TaNbV2Cr2 (Imm2)

TaNbV2Cr2 was built from TaCr2 (Fd-3m) by replacing 50% of the Ta by Nb in an ordered pattern, then making a 1 + 1 superlattice of Cr and V (001) planes.

We optimised the atoms and lattice with plane-wave r2SCAN in VASP, keeping the symmetry. We then ran revTPSS (VASP) on the result. For comparison we relaxed it with PBEsol (VASP) and the machine-learned potential SevenNet-l3i5.

Computing times, on virtual CPUs of a shared AMD EPYC server
Method | k-points | One run
r2SCAN (VASP) | 10×10×10 | not given
r2SCAN (GPAW) | 10×10×10 | 5.3 min on 8 CPUs
PBEsol (VASP) | 10×10×10 | not given
revTPSS (VASP) | 10×10×10 | not given
OFR2 (VASP) | 10×10×10 | not given
SevenNet-l3i5 | n/a | under 1 s on 1 CPU
PBEsol+DMFT (w2dynamics) | 10×10×10 | not given
One run is the wall time to compute the 6-atom cell from scratch, at fixed geometry with those k-points, plus any analysis of its bands, orbitals and charges, which differs between methods. DMFT's k-points and times are for primitive cells, which can have fewer atoms, and one run covers its bands and all the iterations of its loop.

The properties listed below are for a state with no moment on Cr. The density of states is a broadened average over interpolated bands, and can be 20% or more from the value at the Fermi level itself.

The crystal is orthorhombic (Imm2). Its primitive cell in extended XYZ format, in Å:
6
Lattice="2.4493 2.5155 -3.4906 -2.4493 -2.5155 -3.4906 -4.9022 -0.0036 0" pbc="T T T"
V -2.45 -1.259 -2.618
V -2.452 1.255 -2.618
Cr -3.676 -0.003 -0.873
Cr -1.226 -0.001 -0.873
Nb -2.451 -0.002 -5.244
Ta 0 0 -3.482

Property | Method and value
Formation energy (eV/atom) | r2SCAN gives −0.053, PBEsol gives −0.133, SevenNet-l3i5 gives −0.156
Volume per atom (Å³) | r2SCAN gives 14.34, PBEsol gives 14.06, SevenNet-l3i5 gives 14.62
Bulk modulus (GPa) | SevenNet-l3i5 gives 224
Density of states within 0.4 eV of E_F (states/eV per atom) | r2SCAN gives 0.53, PBEsol gives 0.62, revTPSS gives 0.61

It has no band gap in r2SCAN, and the states at the Fermi level are mainly Cr d and V d. Dynamical mean-field theory (PBEsol+DMFT in w2dynamics; U = 4.5 eV and J = 0.7 eV on Cr d; U = 3 eV and J = 0.48 eV on Nb d; U = 4.9 eV and J = 0.64 eV on V d) describes the paramagnet at 600 K. Such results depend on U and J. The paramagnet is a Fermi liquid. It has a mass enhancement of 1.2 and no large unscreened d moment.

At 0 K, SevenNet-l3i5 finds no imaginary vibration in a supercell of 48 atoms.